Computed properties of LaYAgMg (P4mm)

LaYAgMg was built from LaYAgZn (P4mm) by replacing Zn by Mg.

Method
The geometry is from r2SCAN (our DFT code, 500 eV cutoff) under symmetry constraints. Values from PBEsol (our DFT code) follow a separate relaxation.

Computing times, on virtual CPUs of a shared AMD EPYC server
Method | k-points | One run
r2SCAN (our DFT code) | 10×10×5 | 43 s on 1 CPU
PBEsol (our DFT code) | 10×10×5 | 26 s on 1 CPU
TPSS (VASP) | 10×10×5 | not given
SCAN+rVV10 (VASP) | 10×10×5 | not given
HSE06 (our DFT code) | 8×8×4 | 98 s on 2 CPUs
One run is the wall time to compute the 4-atom cell from scratch, at fixed geometry with those k-points, plus any analysis of its bands, orbitals and charges, which differs between methods.

The plasma energy is the unscreened one, from the bands' slopes on the Fermi surface, which was sampled on a fine grid of its own, and not on the k-mesh. It is not the plasmon's energy, which is shifted by transitions between bands. Among metals that have been measured, Drude fits to optical data mostly come within 10% of such values for simple and noble metals. They are up to about 40% lower for transition metals and their compounds, and lower still for strongly correlated ones. The mean over directions is a root mean square. The product ρλ of resistivity and mean free path follows from the Fermi surface alone, which was sampled on a fine grid of its own, and not on the k-mesh. It assumes one mean free path λ for all electrons, and gives neither ρ nor λ by itself. The smaller it is, the less resistivity a thin film's or wire's surfaces add. As a guide to real films it is rough: among metals that have been measured, fits to resistivity against thickness match it for some, and are larger for most, at times tenfold. The mean over directions is a harmonic one, and can be far from the value in any one direction: here the values in the basal plane and along c differ by a factor of up to 1.5.

Structure
The crystal is tetragonal (P4mm). Its primitive cell in POSCAR format:
LaYAgMg
1.0
3.8032 0 0
0 3.8032 0
0 0 7.5766
Mg Y Ag La
1 1 1 1
Direct
0.5 0.5 0.2599
0 0 0.5051
0.5 0.5 0.715
0 0 0.9812

Stability
At 0 K, PBEsol finds no imaginary vibration in a supercell of 128 atoms.

Properties
Method | Formation energy (eV/atom) | Volume per atom (Å³) | Drude plasma energy (mean over directions), in eV | Resistivity times mean free path, ρλ (mean over directions), in 10⁻¹⁶ Ω m²
r2SCAN | −0.202 | 27.40 | 3.12 | 21.4
PBEsol | −0.184 | 26.21 | 3.06 | 24.1

It has no band gap in r2SCAN, and the states at the Fermi level are mainly La d and Y d. It has none in HSE06 either.